Relaxed structures from a DFT study of H on O's site in BeO (P63mc)

They can include metastable forms and reference structures, such as a clean host or a free molecule. Learned potentials proposed many of the starting structures, and made any amorphous part.

A periodic cell (Be52HO51, charge -2, atomic moments summing to 0.6 μB), relaxed in r2SCAN:
104
Lattice="6.7271 6.991 0 -2.6908 9.3213 0 4.0363 2.3303 8.741" pbc="T T T"
Be 0.002 6.212 0.003
Be 1.358 8.547 0.004
Be 4.047 8.543 0.003
Be -1.341 8.568 0
Be -0.005 10.88 0.013
Be 2.708 10.871 0.009
Be 5.389 10.883 0.02
Be 1.357 13.21 0.008
Be 4.046 13.215 0.009
H 5.913 8.952 1.019
O 1.364 3.853 1.612
O 2.684 6.203 1.645
O 5.399 6.276 1.641
O -1.335 8.562 1.642
O 0.084 10.866 1.649
O 5.3 10.956 1.609
O 4.053 3.895 1.653
O -0.004 6.22 1.651
O 1.332 8.538 1.658
O 3.958 8.541 1.656
O 2.697 10.884 1.652
O 4.032 13.251 1.652
Be 6.814 9.469 1.866
Be 2.672 3.092 2.172
Be 1.321 5.375 2.166
Be 4.044 5.46 2.167
Be -0.006 7.77 2.188
Be 2.673 7.756 2.182
Be 5.399 7.864 2.214
Be -1.329 10.146 2.206
Be 1.378 10.094 2.191
Be 4.082 10.106 2.175
Be 2.705 12.438 2.174
Be 5.386 12.41 2.183
Be 4.042 14.808 2.18
Be 6.753 8.573 3.727
O 2.705 3.097 3.832
O 1.356 5.429 3.821
O 4.044 5.431 3.821
O 0.009 7.747 3.845
O 2.679 7.765 3.839
O 1.379 10.092 3.844
O 4.051 10.096 3.844
O 2.705 12.429 3.829
O 5.385 12.435 3.844
O 4.048 14.769 3.833
O 5.322 7.731 3.869
O 8.168 7.714 3.878
O 6.743 10.131 3.977
Be 4.039 3.881 4.346
Be 2.689 6.211 4.346
Be 1.329 3.86 4.368
Be 5.393 6.226 4.371
Be 1.349 8.54 4.368
Be 4.046 8.544 4.381
Be 0.015 10.865 4.38
Be 2.718 10.869 4.359
Be 5.424 10.85 4.368
Be 4.053 13.211 4.357
Be 6.74 13.183 4.361
Be 5.398 15.538 4.39
O 4.05 3.886 5.991
O 2.69 6.228 5.991
O 5.405 6.212 6.004
O 1.351 8.548 6.021
O 9.444 8.54 6.02
O 4.038 8.556 6.031
O 2.702 10.875 6.01
O 8.099 10.891 6.031
O 4.048 13.211 6.007
O 6.734 13.205 6.02
O 5.399 15.519 6.038
O 5.373 10.89 6.051
O 6.743 8.534 6.158
Be 2.691 3.102 6.529
Be 4.05 5.465 6.499
Be 5.428 7.788 6.543
Be 8.054 7.786 6.547
Be 6.741 10.061 6.521
Be 2.703 12.431 6.528
Be 2.704 7.774 6.553
Be 1.355 10.104 6.555
Be 4.052 10.104 6.563
Be 5.389 12.426 6.562
Be 8.085 12.422 6.551
Be 4.047 14.764 6.554
Be 6.737 14.757 6.562
O 4.051 5.511 8.089
O 9.413 10.073 8.138
O 6.745 5.437 8.197
O 2.688 7.79 8.191
O 5.374 7.773 8.22
O 8.101 7.758 8.232
O 4.04 10.105 8.214
O 6.729 10.115 8.221
O 2.707 12.428 8.158
O 5.391 12.434 8.208
O 8.08 12.43 8.191
O 6.742 14.756 8.211
O 8.086 17.095 8.203
Be 4.035 3.962 8.64
Be 5.38 6.215 8.737
Be 6.729 8.548 8.718
Be 9.43 8.565 8.733
